Relaxed structures: NbMo5Pt2

In NbMo5Pt2, every Nb atom was replaced by Ti, Ta or W. Each began in the structure of NbMo5Pt2, and the atoms and the lattice relaxed within its symmetry.

NbMo5Pt2 (P-4m2), relaxed in BEEF-vdW (VASP):
{"group": "P-4m2", "cell": {"a": 5.045, "c": 5.059}, "sites": [["Mo", "1d", 0, 0, 0.5], ["Mo", "4k", 0.2496, 0.5, 0.7403], ["Nb", "1a", 0, 0, 0], ["Pt", "2g", 0, 0.5, 0.2426]]}

TiMo5Pt2 (P-4m2), relaxed in BEEF-vdW (VASP):
{"group": "P-4m2", "cell": {"a": 5.024, "c": 5.025}, "sites": [["Mo", "1d", 0, 0, 0.5], ["Mo", "4k", 0.2473, 0.5, 0.7349], ["Pt", "2g", 0, 0.5, 0.2279], ["Ti", "1a", 0, 0, 0]]}

TaMo5Pt2 (P-4m2), relaxed in PBEsol (our DFT code):
{"group": "P-4m2", "cell": {"a": 4.974, "c": 5.017}, "sites": [["Mo", "1d", 0, 0, 0.5], ["Mo", "4k", 0.2489, 0.5, 0.7373], ["Pt", "2g", 0, 0.5, 0.2387], ["Ta", "1a", 0, 0, 0]]}

TaMo5Pt2 (P-4m2), relaxed in BEEF-vdW (VASP):
{"group": "P-4m2", "cell": {"a": 5.034, "c": 5.093}, "sites": [["Mo", "1d", 0, 0, 0.5], ["Mo", "4k", 0.248, 0.5, 0.734], ["Pt", "2g", 0, 0.5, 0.2342], ["Ta", "1a", 0, 0, 0]]}

WMo5Pt2 (P-4m2), relaxed in PBEsol (our DFT code):
{"group": "P-4m2", "cell": {"a": 4.952, "c": 4.981}, "sites": [["Mo", "1d", 0, 0, 0.5], ["Mo", "4k", 0.2495, 0.5, 0.7494], ["Pt", "2g", 0, 0.5, 0.2495], ["W", "1a", 0, 0, 0]]}

WMo5Pt2 (P-4m2), relaxed in BEEF-vdW (VASP):
{"group": "P-4m2", "cell": {"a": 5.013, "c": 5.048}, "sites": [["Mo", "1d", 0, 0, 0.5], ["Mo", "4k", 0.2491, 0.5, 0.7496], ["Pt", "2g", 0, 0.5, 0.2496], ["W", "1a", 0, 0, 0]]}
